Relaxed structures: CdHgZn2S4

Biaxial strain was applied to CdHgZn2S4 in the (0001) plane. Positive strain is tensile. Indices refer to the conventional cell of the ordered crystal (P3m1). The atoms and the rest of the lattice relaxed, so that the only stress is the imposed one.

CdHgZn2S4 (P3m1), relaxed in r2SCAN (VASP):
{"group": "P3m1", "cell": {"a": 3.97, "c": 26.428}, "sites": [["Cd", "1c", "2/3", "1/3", 0.2458], ["Cd", "1c", "2/3", "1/3", 0.7455], ["Hg", "1a", 0, 0, 0.8791], ["Hg", "1c", "2/3", "1/3", 0.4942], ["S", "1a", 0, 0, 0.0345], ["S", "1a", 0, 0, 0.2842], ["S", "1a", 0, 0, 0.5351], ["S", "1a", 0, 0, 0.7838], ["S", "1c", "2/3", "1/3", 0.15], ["S", "1c", "2/3", "1/3", 0.3985], ["S", "1c", "2/3", "1/3", 0.6496], ["S", "1c", "2/3", "1/3", 0.9199], ["Zn", "1a", 0, 0, 0.1228], ["Zn", "1a", 0, 0, 0.3722], ["Zn", "1a", 0, 0, 0.623], ["Zn", "1c", "2/3", "1/3", 0.0078]]}

CdHgZn2S4 (P3m1), relaxed in PBEsol (VASP):
{"group": "P3m1", "cell": {"a": 3.944, "c": 26.218}, "sites": [["Cd", "1c", "2/3", "1/3", 0.2458], ["Cd", "1c", "2/3", "1/3", 0.7457], ["Hg", "1a", 0, 0, 0.8792], ["Hg", "1c", "2/3", "1/3", 0.4944], ["S", "1a", 0, 0, 0.0343], ["S", "1a", 0, 0, 0.2839], ["S", "1a", 0, 0, 0.535], ["S", "1a", 0, 0, 0.7839], ["S", "1c", "2/3", "1/3", 0.15], ["S", "1c", "2/3", "1/3", 0.3986], ["S", "1c", "2/3", "1/3", 0.6498], ["S", "1c", "2/3", "1/3", 0.9195], ["Zn", "1a", 0, 0, 0.1229], ["Zn", "1a", 0, 0, 0.3722], ["Zn", "1a", 0, 0, 0.6232], ["Zn", "1c", "2/3", "1/3", 0.0078]]}

CdHgZn2S4 (P3m1), relaxed in PBEsol+D3(BJ) (SIESTA):
{"group": "P3m1", "cell": {"a": 3.928, "c": 26.161}, "sites": [["Cd", "1c", "2/3", "1/3", 0.2456], ["Cd", "1c", "2/3", "1/3", 0.7454], ["Hg", "1a", 0, 0, 0.8791], ["Hg", "1c", "2/3", "1/3", 0.4942], ["S", "1a", 0, 0, 0.0345], ["S", "1a", 0, 0, 0.2835], ["S", "1a", 0, 0, 0.5349], ["S", "1a", 0, 0, 0.7836], ["S", "1c", "2/3", "1/3", 0.1502], ["S", "1c", "2/3", "1/3", 0.3985], ["S", "1c", "2/3", "1/3", 0.65], ["S", "1c", "2/3", "1/3", 0.9196], ["Zn", "1a", 0, 0, 0.1233], ["Zn", "1a", 0, 0, 0.372], ["Zn", "1a", 0, 0, 0.6235], ["Zn", "1c", "2/3", "1/3", 0.0081]]}

CdHgZn2S4 (P3m1), +1% biaxial strain in the (0001) plane, relaxed in r2SCAN (VASP):
{"group": "P3m1", "cell": {"a": 4.009, "c": 26.243}, "sites": [["Cd", "1c", "2/3", "1/3", 0.2464], ["Cd", "1c", "2/3", "1/3", 0.7461], ["Hg", "1a", 0, 0, 0.8798], ["Hg", "1c", "2/3", "1/3", 0.4949], ["S", "1a", 0, 0, 0.034], ["S", "1a", 0, 0, 0.2837], ["S", "1a", 0, 0, 0.5346], ["S", "1a", 0, 0, 0.7834], ["S", "1c", "2/3", "1/3", 0.1497], ["S", "1c", "2/3", "1/3", 0.3982], ["S", "1c", "2/3", "1/3", 0.6493], ["S", "1c", "2/3", "1/3", 0.9193], ["Zn", "1a", 0, 0, 0.123], ["Zn", "1a", 0, 0, 0.3725], ["Zn", "1a", 0, 0, 0.6232], ["Zn", "1c", "2/3", "1/3", 0.008]]}

CdHgZn2S4 (P3m1), +1% biaxial strain in the (0001) plane, relaxed in PBEsol (VASP):
{"group": "P3m1", "cell": {"a": 3.984, "c": 26.022}, "sites": [["Cd", "1c", "2/3", "1/3", 0.2464], ["Cd", "1c", "2/3", "1/3", 0.7463], ["Hg", "1a", 0, 0, 0.8798], ["Hg", "1c", "2/3", "1/3", 0.4951], ["S", "1a", 0, 0, 0.0338], ["S", "1a", 0, 0, 0.2834], ["S", "1a", 0, 0, 0.5345], ["S", "1a", 0, 0, 0.7834], ["S", "1c", "2/3", "1/3", 0.1496], ["S", "1c", "2/3", "1/3", 0.3983], ["S", "1c", "2/3", "1/3", 0.6494], ["S", "1c", "2/3", "1/3", 0.9189], ["Zn", "1a", 0, 0, 0.1232], ["Zn", "1a", 0, 0, 0.3726], ["Zn", "1a", 0, 0, 0.6236], ["Zn", "1c", "2/3", "1/3", 0.0079]]}

CdHgZn2S4 (P3m1), +1% biaxial strain in the (0001) plane, relaxed in PBEsol+D3(BJ) (SIESTA):
{"group": "P3m1", "cell": {"a": 3.968, "c": 25.942}, "sites": [["Cd", "1c", "2/3", "1/3", 0.2463], ["Cd", "1c", "2/3", "1/3", 0.7459], ["Hg", "1a", 0, 0, 0.8798], ["Hg", "1c", "2/3", "1/3", 0.4949], ["S", "1a", 0, 0, 0.034], ["S", "1a", 0, 0, 0.283], ["S", "1a", 0, 0, 0.5343], ["S", "1a", 0, 0, 0.7831], ["S", "1c", "2/3", "1/3", 0.1499], ["S", "1c", "2/3", "1/3", 0.3981], ["S", "1c", "2/3", "1/3", 0.6495], ["S", "1c", "2/3", "1/3", 0.9189], ["Zn", "1a", 0, 0, 0.1237], ["Zn", "1a", 0, 0, 0.3725], ["Zn", "1a", 0, 0, 0.6239], ["Zn", "1c", "2/3", "1/3", 0.0084]]}

CdHgZn2S4 (P3m1), +2% biaxial strain in the (0001) plane, relaxed in r2SCAN (VASP):
{"group": "P3m1", "cell": {"a": 4.049, "c": 26.055}, "sites": [["Cd", "1c", "2/3", "1/3", 0.2469], ["Cd", "1c", "2/3", "1/3", 0.7469], ["Hg", "1a", 0, 0, 0.8804], ["Hg", "1c", "2/3", "1/3", 0.4957], ["S", "1a", 0, 0, 0.0334], ["S", "1a", 0, 0, 0.2831], ["S", "1a", 0, 0, 0.5343], ["S", "1a", 0, 0, 0.783], ["S", "1c", "2/3", "1/3", 0.1492], ["S", "1c", "2/3", "1/3", 0.3979], ["S", "1c", "2/3", "1/3", 0.6492], ["S", "1c", "2/3", "1/3", 0.9186], ["Zn", "1a", 0, 0, 0.123], ["Zn", "1a", 0, 0, 0.3726], ["Zn", "1a", 0, 0, 0.6238], ["Zn", "1c", "2/3", "1/3", 0.008]]}

CdHgZn2S4 (P3m1), +2% biaxial strain in the (0001) plane, relaxed in PBEsol (VASP):
{"group": "P3m1", "cell": {"a": 4.023, "c": 25.829}, "sites": [["Cd", "1c", "2/3", "1/3", 0.247], ["Cd", "1c", "2/3", "1/3", 0.7469], ["Hg", "1a", 0, 0, 0.8804], ["Hg", "1c", "2/3", "1/3", 0.4959], ["S", "1a", 0, 0, 0.0333], ["S", "1a", 0, 0, 0.2829], ["S", "1a", 0, 0, 0.534], ["S", "1a", 0, 0, 0.7829], ["S", "1c", "2/3", "1/3", 0.1493], ["S", "1c", "2/3", "1/3", 0.398], ["S", "1c", "2/3", "1/3", 0.6491], ["S", "1c", "2/3", "1/3", 0.9182], ["Zn", "1a", 0, 0, 0.1234], ["Zn", "1a", 0, 0, 0.3728], ["Zn", "1a", 0, 0, 0.6239], ["Zn", "1c", "2/3", "1/3", 0.0081]]}

CdHgZn2S4 (P3m1), +2% biaxial strain in the (0001) plane, relaxed in PBEsol+D3(BJ) (SIESTA):
{"group": "P3m1", "cell": {"a": 4.007, "c": 25.728}, "sites": [["Cd", "1c", "2/3", "1/3", 0.2469], ["Cd", "1c", "2/3", "1/3", 0.7465], ["Hg", "1a", 0, 0, 0.8804], ["Hg", "1c", "2/3", "1/3", 0.4957], ["S", "1a", 0, 0, 0.0335], ["S", "1a", 0, 0, 0.2824], ["S", "1a", 0, 0, 0.5337], ["S", "1a", 0, 0, 0.7826], ["S", "1c", "2/3", "1/3", 0.1495], ["S", "1c", "2/3", "1/3", 0.3977], ["S", "1c", "2/3", "1/3", 0.649], ["S", "1c", "2/3", "1/3", 0.9182], ["Zn", "1a", 0, 0, 0.124], ["Zn", "1a", 0, 0, 0.3728], ["Zn", "1a", 0, 0, 0.6242], ["Zn", "1c", "2/3", "1/3", 0.0088]]}

CdHgZn2S4 (P3m1), +3% biaxial strain in the (0001) plane, relaxed in r2SCAN (VASP):
{"group": "P3m1", "cell": {"a": 4.089, "c": 25.872}, "sites": [["Cd", "1c", "2/3", "1/3", 0.2475], ["Cd", "1c", "2/3", "1/3", 0.7475], ["Hg", "1a", 0, 0, 0.881], ["Hg", "1c", "2/3", "1/3", 0.4964], ["S", "1a", 0, 0, 0.033], ["S", "1a", 0, 0, 0.2826], ["S", "1a", 0, 0, 0.5338], ["S", "1a", 0, 0, 0.7825], ["S", "1c", "2/3", "1/3", 0.149], ["S", "1c", "2/3", "1/3", 0.3976], ["S", "1c", "2/3", "1/3", 0.6489], ["S", "1c", "2/3", "1/3", 0.918], ["Zn", "1a", 0, 0, 0.1233], ["Zn", "1a", 0, 0, 0.3728], ["Zn", "1a", 0, 0, 0.6239], ["Zn", "1c", "2/3", "1/3", 0.0082]]}

CdHgZn2S4 (P3m1), +3% biaxial strain in the (0001) plane, relaxed in PBEsol (VASP):
{"group": "P3m1", "cell": {"a": 4.062, "c": 25.639}, "sites": [["Cd", "1c", "2/3", "1/3", 0.2476], ["Cd", "1c", "2/3", "1/3", 0.7475], ["Hg", "1a", 0, 0, 0.881], ["Hg", "1c", "2/3", "1/3", 0.4966], ["S", "1a", 0, 0, 0.0328], ["S", "1a", 0, 0, 0.2824], ["S", "1a", 0, 0, 0.5335], ["S", "1a", 0, 0, 0.7824], ["S", "1c", "2/3", "1/3", 0.149], ["S", "1c", "2/3", "1/3", 0.3976], ["S", "1c", "2/3", "1/3", 0.6488], ["S", "1c", "2/3", "1/3", 0.9176], ["Zn", "1a", 0, 0, 0.1237], ["Zn", "1a", 0, 0, 0.3731], ["Zn", "1a", 0, 0, 0.6242], ["Zn", "1c", "2/3", "1/3", 0.0083]]}

CdHgZn2S4 (P3m1), +3% biaxial strain in the (0001) plane, relaxed in PBEsol+D3(BJ) (SIESTA):
{"group": "P3m1", "cell": {"a": 4.046, "c": 25.515}, "sites": [["Cd", "1c", "2/3", "1/3", 0.2475], ["Cd", "1c", "2/3", "1/3", 0.7472], ["Hg", "1a", 0, 0, 0.8811], ["Hg", "1c", "2/3", "1/3", 0.4965], ["S", "1a", 0, 0, 0.0329], ["S", "1a", 0, 0, 0.2819], ["S", "1a", 0, 0, 0.5332], ["S", "1a", 0, 0, 0.7821], ["S", "1c", "2/3", "1/3", 0.149], ["S", "1c", "2/3", "1/3", 0.3974], ["S", "1c", "2/3", "1/3", 0.6487], ["S", "1c", "2/3", "1/3", 0.9176], ["Zn", "1a", 0, 0, 0.1243], ["Zn", "1a", 0, 0, 0.3731], ["Zn", "1a", 0, 0, 0.6246], ["Zn", "1c", "2/3", "1/3", 0.009]]}

CdHgZn2S4 (P3m1), +3% biaxial strain in the (0001) plane, other dimensions held, relaxed in r2SCAN (VASP):
{"group": "P3m1", "cell": {"a": 4.089, "c": 26.429}, "sites": [["Cd", "1c", "2/3", "1/3", 0.2471], ["Cd", "1c", "2/3", "1/3", 0.7469], ["Hg", "1a", 0, 0, 0.8803], ["Hg", "1c", "2/3", "1/3", 0.4959], ["S", "1a", 0, 0, 0.0336], ["S", "1a", 0, 0, 0.2833], ["S", "1a", 0, 0, 0.5342], ["S", "1a", 0, 0, 0.7831], ["S", "1c", "2/3", "1/3", 0.1496], ["S", "1c", "2/3", "1/3", 0.3983], ["S", "1c", "2/3", "1/3", 0.6495], ["S", "1c", "2/3", "1/3", 0.9184], ["Zn", "1a", 0, 0, 0.1228], ["Zn", "1a", 0, 0, 0.3724], ["Zn", "1a", 0, 0, 0.6232], ["Zn", "1c", "2/3", "1/3", 0.0074]]}

CdHgZn2S4 (P3m1), +3% biaxial strain in the (0001) plane, other dimensions held, relaxed in PBEsol (VASP):
{"group": "P3m1", "cell": {"a": 4.062, "c": 26.218}, "sites": [["Cd", "1c", "2/3", "1/3", 0.2471], ["Cd", "1c", "2/3", "1/3", 0.747], ["Hg", "1a", 0, 0, 0.8803], ["Hg", "1c", "2/3", "1/3", 0.496], ["S", "1a", 0, 0, 0.0334], ["S", "1a", 0, 0, 0.283], ["S", "1a", 0, 0, 0.534], ["S", "1a", 0, 0, 0.7831], ["S", "1c", "2/3", "1/3", 0.1496], ["S", "1c", "2/3", "1/3", 0.3984], ["S", "1c", "2/3", "1/3", 0.6495], ["S", "1c", "2/3", "1/3", 0.918], ["Zn", "1a", 0, 0, 0.1231], ["Zn", "1a", 0, 0, 0.3725], ["Zn", "1a", 0, 0, 0.6235], ["Zn", "1c", "2/3", "1/3", 0.0075]]}

CdHgZn2S4 (P3m1), +3% biaxial strain in the (0001) plane, other dimensions held, relaxed in PBEsol+D3(BJ) (SIESTA):
{"group": "P3m1", "cell": {"a": 4.046, "c": 26.161}, "sites": [["Cd", "1c", "2/3", "1/3", 0.2469], ["Cd", "1c", "2/3", "1/3", 0.7467], ["Hg", "1a", 0, 0, 0.8802], ["Hg", "1c", "2/3", "1/3", 0.4959], ["S", "1a", 0, 0, 0.0336], ["S", "1a", 0, 0, 0.2825], ["S", "1a", 0, 0, 0.5338], ["S", "1a", 0, 0, 0.7828], ["S", "1c", "2/3", "1/3", 0.1499], ["S", "1c", "2/3", "1/3", 0.3983], ["S", "1c", "2/3", "1/3", 0.6496], ["S", "1c", "2/3", "1/3", 0.9179], ["Zn", "1a", 0, 0, 0.1236], ["Zn", "1a", 0, 0, 0.3724], ["Zn", "1a", 0, 0, 0.6239], ["Zn", "1c", "2/3", "1/3", 0.0079]]}
